Relaxed structures: CaPbZr2O6

In CaPbZr2O6, every Zr atom was replaced by Ti or Sn. Each began in the structure of CaPbZr2O6, and the atoms and the lattice relaxed within its symmetry.

CaPbTi2O6 (Pmm2), relaxed in r2SCAN (VASP):
{"group": "Pmm2", "cell": {"a": 3.757, "b": 7.605, "c": 4.516}, "sites": [["Ca", "1b", 0, 0.5, 0.8535], ["O", "1c", 0.5, 0, 0.5074], ["O", "1d", 0.5, 0.5, 0.5216], ["O", "2g", 0, 0.2522, 0.5184], ["O", "2h", 0.5, 0.2803, 0.0192], ["Pb", "1a", 0, 0, 0.848], ["Ti", "2h", 0.5, 0.2583, 0.4071]]}

CaPbSn2O6 (Pmm2), held on the lattice of CaPbZr2O6, relaxed in r2SCAN (VASP):
{"group": "Pmm2", "cell": {"a": 4.075, "b": 8.199, "c": 4.311}, "sites": [["Ca", "1b", 0, 0.5, 0.8535], ["O", "1c", 0.5, 0, 0.5195], ["O", "1d", 0.5, 0.5, 0.5111], ["O", "2g", 0, 0.2501, 0.5187], ["O", "2h", 0.5, 0.2683, 0.9728], ["Pb", "1a", 0, 0, 0.8656], ["Sn", "2h", 0.5, 0.2534, 0.4435]]}
